CoNi2 (C2/c)

The starting structure is a calculated one from the Alexandria database (agm002057127).

The geometry is from r2SCAN (our DFT code, 500 eV cutoff) under symmetry constraints. Single-point runs followed with the hybrid HSE06 (our DFT code). Values from PBEsol (our DFT code) and the machine-learned potential MACE-MPA-0 follow a separate relaxation.

Computing times, on virtual CPUs of a shared AMD EPYC server
Method | k-points | One run
r2SCAN (our DFT code) | 11×11×10 | 2 min on 2 CPUs
r2SCAN (VASP) | 11×11×10 | not given
PBEsol (our DFT code) | 11×11×10 | 81 s on 2 CPUs
r2SCAN+rVV10 (our DFT code) | 11×11×10 | 70 s on 2 CPUs
HSE06 (our DFT code) | 10×10×10 | 90 s on 16 CPUs
MACE-MPA-0 | n/a | under 1 s on 1 CPU
PBEsol+DMFT (w2dynamics) | 8×10×10 | not given
One run is the wall time to compute the 6-atom cell from scratch, at fixed geometry with those k-points, plus any analysis of its bands, orbitals and charges, which differs between methods. DMFT's k-points and times are for primitive cells, which can have fewer atoms, and one run covers its bands and all the iterations of its loop.

r2SCAN tends to overstate a metal's moments. HSE06 tends to make a metal's bands too wide and its moments too large, so a GGA is often nearer to measurement. The density of states is a broadened average over interpolated bands, and can be 20% or more from the value at the Fermi level itself. Bulk CoNi2 was computed with parallel spins. At its relaxed geometry under PBEsol, the lower of two antiparallel starts ends about 70 meV per magnetic atom higher, and no other order was tried.

Property | r2SCAN | HSE06 | PBEsol | MACE-MPA-0
Formation energy (eV/atom) | −0.010 | n/a | −0.005 | −0.004
Spin moment per atom (μB) | 1.10 | 1.15 | 0.98 | n/a
Volume per atom (Å³) | 10.58 | n/a | 10.39 | 10.96
Bulk modulus (GPa) | n/a | n/a | 235 | 222
Density of states at E_F (states/eV per atom) | 0.89 | 0.30 | 1.10 | n/a
Shear modulus (GPa) | n/a | n/a | 118 | 112
Debye temperature from elasticity (K) | n/a | n/a | 540 | 530

It has no band gap in r2SCAN, and the states at the Fermi level are mainly Ni d and Co d. It has none in HSE06 either. Dynamical mean-field theory (PBEsol+DMFT in w2dynamics; U = 7.3 eV and J = 0.88 eV on Co d; U = 8.5 eV and J = 0.93 eV on Ni d) describes the paramagnet at 600 K. Such results depend on U and J. The paramagnet is a metal whose quasiparticles are damped, so its mass enhancement is rough. It has a mass enhancement of 2.7 and unscreened d moments of up to 1.2 μB.

A sample of this composition has been made, with a cell that fits Fm-3m (Nesterov et al., 2022).

At 0 K, PBEsol finds no imaginary vibration at the zone centre.

The crystal is monoclinic (C2/c). Its primitive cell in extended XYZ format, in Å:
6
Lattice="2.1153 -3.7337 0.0257 2.1153 3.7337 0.0257 -1.3365 0 4.0015" pbc="T T T"
Co 1.113 -3.12 3.027
Co 1.781 3.12 1.026
Ni 1.113 -0.62 3.027
Ni 1.781 0.62 1.026
Ni 1.113 1.861 3.027
Ni 1.781 -1.861 1.026